Computed properties of Zn4Ge2SnSiN8 (P1)

This crystal was modelled from Zn2GeSiN4 (Pc; itself made from ZnGeN2 by substitution) by replacing 50% of the Si by Sn in an ordered pattern.

How was it computed?
Structure relaxed by PBE in our DFT code. Also run on that structure: the hybrid HSE06 (VASP). Relaxed separately: the machine-learned potential MACE-MPA-0.

Where are the atoms?
The crystal is triclinic (P1). Its primitive cell in fractional coordinates:
a, b, c = 5.262, 6.524, 5.56 Å; α, β, γ = 89.74°, 90.08°, 90.08°
N 0.3916 0.8927 0.5971
N 0.8917 0.5977 0.4371
N 0.8896 0.3698 0.8755
N 0.3902 0.1123 0.0984
N 0.3345 0.3568 0.5618
N 0.3946 0.6385 0.0684
N 0.8578 0.8791 0.9254
N 0.8586 0.1525 0.433
Sn 0.0005 0.6178 0.0801
Si 0.9958 0.3681 0.5769
Zn 0.9985 0.8811 0.5846
Zn 0.4997 0.3704 0.9034
Zn 0.4997 0.6233 0.4286
Zn 0.0004 0.1284 0.086
Ge 0.5036 0.8826 0.9214
Ge 0.4975 0.1289 0.4223

What is known of its stability?
At 0 K, PBE finds no imaginary vibration at the zone centre.

What does the calculation predict?
Band gap (eV): PBE gives 1.54, HSE06 gives 2.86
Formation energy (eV/atom): PBE gives −0.238, MACE-MPA-0 gives −0.325
Volume per atom (Å³): PBE gives 11.93, MACE-MPA-0 gives 12.04
Mean static permittivity: PBE gives 11.5
Bulk modulus (GPa): MACE-MPA-0 gives 163

In PBE the gap is direct; the valence edge is mainly N p.

Computing times, on virtual CPUs of a shared Intel Xeon (Granite Rapids) server
Method | k-points | One run
PBE (our DFT code) | 5×4×5 | 3 min on 2 CPUs
HSE06 (VASP) | 3×2×3 | not given
MACE-MPA-0 | n/a | under 1 s on 1 CPU
One run is the wall time to compute the 16-atom cell from scratch, at fixed geometry with those k-points, plus any analysis of its bands, orbitals and charges, which differs between methods.